Crystal record: YScInN3 (Imm2)

The starting structure is that of ScN (Fm-3m), with 1/3 of the Sc replaced by Y and 1/3 of the Sc replaced by In in one ordered arrangement.

We optimised the atoms and lattice with plane-wave PBEsol in VASP, keeping the symmetry. We then ran r2SCAN (VASP) and all-electron PW91 (FLEUR) on the result. For comparison we relaxed it with the machine-learned potential PET-MAD-S 1.6+D3(BJ).

Computing times, on virtual CPUs of a shared server
Method | k-points | One run
PBEsol (VASP) | 8×8×8 | not given
PW91 (FLEUR) | 8×8×8 | 8.4 min on 2 CPUs
r2SCAN (VASP) | 8×8×8 | not given
PET-MAD-S 1.6+D3(BJ) | n/a | under 1 s on 1 CPU
One run is the wall time to compute the 6-atom cell from scratch, at fixed geometry with those k-points, plus any analysis of its bands, orbitals and charges, which differs between methods.

Property | Method and value
Band gap (eV) | PBEsol gives 1.11, r2SCAN gives 1.62, PW91 gives 1.20
Formation energy (eV/atom) | PBEsol gives −1.232, PET-MAD-S 1.6+D3(BJ) gives −1.439
Volume per atom (Å³) | PBEsol gives 12.72, PET-MAD-S 1.6+D3(BJ) gives 12.75
Bulk modulus (GPa) | PET-MAD-S 1.6+D3(BJ) gives 185
Harmonic-mean electron mass (m_e) | PBEsol gives 0.377

In PBEsol the gap is indirect; the valence edge is mainly N p; the conduction edge is mainly Sc d and Y d.

At 0 K, PET-MAD-S 1.6+D3(BJ) finds no imaginary vibration in a supercell of 48 atoms.

data_YScInN3
_symmetry_space_group_name_H-M 'Imm2'
_symmetry_Int_Tables_number 44
_cell_length_a 3.31
_cell_length_b 4.694
_cell_length_c 9.824
_cell_angle_alpha 90
_cell_angle_beta 90
_cell_angle_gamma 90
loop_
_atom_site_label
_atom_site_fract_x
_atom_site_fract_y
_atom_site_fract_z
N1 0 0.5 0.0011
N2 0 0.5 0.3454
N3 0.5 0 0.158
Sc1 0 0 0.9998
Y1 0 0 0.3316
In1 0 0 0.6642

Y has 6 N at 2.35 to 2.38 Å; Sc has 6 N at 2.25 to 2.35 Å; In has 6 N at 2.30 to 2.43 Å.